Relaxed structures: EuAu3

In EuAu3, every Au atom was replaced by Zn, Ag or Pt. Each began in the structure of EuAu3, and the atoms and the lattice relaxed within its symmetry.

EuAu3 (Fm-3m), spin-polarized, unstable to distortion according to a learned potential, relaxed in PBEsol (VASP):
{"group": "Fm-3m", "cell": {"a": 6.879}, "sites": [["Au", "4b", 0, 0, 0.5], ["Au", "8c", 0.25, 0.25, 0.25], ["Eu", "4a", 0, 0, 0]]}

EuPt3 (Fm-3m), spin-polarized, unstable to distortion according to a learned potential, relaxed in PBEsol (VASP):
{"group": "Fm-3m", "cell": {"a": 6.574}, "sites": [["Eu", "4a", 0, 0, 0], ["Pt", "4b", 0, 0, 0.5], ["Pt", "8c", 0.25, 0.25, 0.25]]}

EuZn3 (Fm-3m), held on the lattice of EuAu3, spin-polarized, relaxed in PBEsol (VASP):
{"group": "Fm-3m", "cell": {"a": 6.879}, "sites": [["Eu", "4a", 0, 0, 0], ["Zn", "4b", 0, 0, 0.5], ["Zn", "8c", 0.25, 0.25, 0.25]]}
